Computed properties of Ce3InO (Pm-3m)

Ce3InO was built from Pr3InO (Pm-3m) by replacing Pr by Ce.

How was it computed?
PBEsol: plane-wave DFT (VASP), gave the structure
HSEsol: hybrid DFT (VASP), at the PBEsol geometry
MACE-MPA-0: machine-learned potential, relaxed for itself

Computing times, on virtual CPUs of a shared Intel Xeon server
Method | k-points | One run
PBEsol (VASP) | 8×8×8 | 1.7 min on 2 CPUs
r2SCAN+rVV10 (VASP) | 8×8×8 | 15 min on 16 CPUs
HSEsol (VASP) | 5×5×5 | 14 min on 16 CPUs
MACE-MPA-0 | n/a | under 1 s on 1 CPU
One run is the wall time to compute the 5-atom cell from scratch, at fixed geometry with those k-points, plus any analysis of its bands, orbitals and charges, which differs between methods.

PBEsol: Without U the 4f levels lie too near the Fermi level. HSEsol: An open 4f shell can settle in one of several states. The spins were started parallel, and another order may lie lower.

Where are the atoms?
The crystal is cubic (Pm-3m). Its primitive cell in extended XYZ format, in Å:
5
Lattice="4.8114 0 0 0 4.8114 0 0 0 4.8114" pbc="T T T"
O 2.406 2.406 2.406
In 0 0 0
Ce 2.406 0 2.406
Ce 2.406 2.406 0
Ce 0 2.406 2.406

What does the calculation predict?
Method | Formation energy (eV/atom) | Spin moment per atom (μB) | Volume per atom (Å³) | Bulk modulus (GPa)
PBEsol | −1.337 | 0.30 | 22.28 | 83
HSEsol | n/a | 0.67 | n/a | n/a
MACE-MPA-0 | −1.372 | n/a | 24.14 | 71

It has no band gap in PBEsol, and the states at the Fermi level are mainly Ce f.

What has been measured?
The measured lattice constant a is 4.9968 Å (Kirchner, 2006), while PBEsol gives 4.811 Å. The measured volume per atom is 24.95 Å³ (Kirchner, 2006), while PBEsol gives 22.28 Å³.

What is known of its stability?
At 0 K, MACE-MPA-0 finds no imaginary vibration in a supercell of 40 atoms.